Relaxed structures: TiPtGe

Hydrostatic pressure was applied to TiPtGe. The atoms and the lattice relaxed at each pressure.

TiPtGe (F-43m), relaxed in r2SCAN+SOC (VASP):
{"group": "F-43m", "cell": {"a": 5.947}, "sites": [["Ge", "4b", 0, 0, 0.5], ["Pt", "4c", 0.25, 0.25, 0.25], ["Ti", "4a", 0, 0, 0]]}

TiPtGe (F-43m), at 3 GPa, relaxed in PBEsol (VASP):
{"group": "F-43m", "cell": {"a": 5.885}, "sites": [["Ge", "4b", 0, 0, 0.5], ["Pt", "4c", 0.25, 0.25, 0.25], ["Ti", "4a", 0, 0, 0]]}

TiPtGe (F-43m), at 3 GPa, relaxed in r2SCAN+SOC (VASP):
{"group": "F-43m", "cell": {"a": 5.913}, "sites": [["Ge", "4b", 0, 0, 0.5], ["Pt", "4c", 0.25, 0.25, 0.25], ["Ti", "4a", 0, 0, 0]]}

TiPtGe (F-43m), at 6 GPa, relaxed in PBEsol (VASP):
{"group": "F-43m", "cell": {"a": 5.854}, "sites": [["Ge", "4b", 0, 0, 0.5], ["Pt", "4c", 0.25, 0.25, 0.25], ["Ti", "4a", 0, 0, 0]]}

TiPtGe (F-43m), at 6 GPa, relaxed in r2SCAN+SOC (VASP):
{"group": "F-43m", "cell": {"a": 5.882}, "sites": [["Ge", "4b", 0, 0, 0.5], ["Pt", "4c", 0.25, 0.25, 0.25], ["Ti", "4a", 0, 0, 0]]}

TiPtGe (F-43m), at 12 GPa, relaxed in PBEsol (VASP):
{"group": "F-43m", "cell": {"a": 5.798}, "sites": [["Ge", "4b", 0, 0, 0.5], ["Pt", "4c", 0.25, 0.25, 0.25], ["Ti", "4a", 0, 0, 0]]}

TiPtGe (F-43m), at 12 GPa, relaxed in r2SCAN+SOC (VASP):
{"group": "F-43m", "cell": {"a": 5.827}, "sites": [["Ge", "4b", 0, 0, 0.5], ["Pt", "4c", 0.25, 0.25, 0.25], ["Ti", "4a", 0, 0, 0]]}
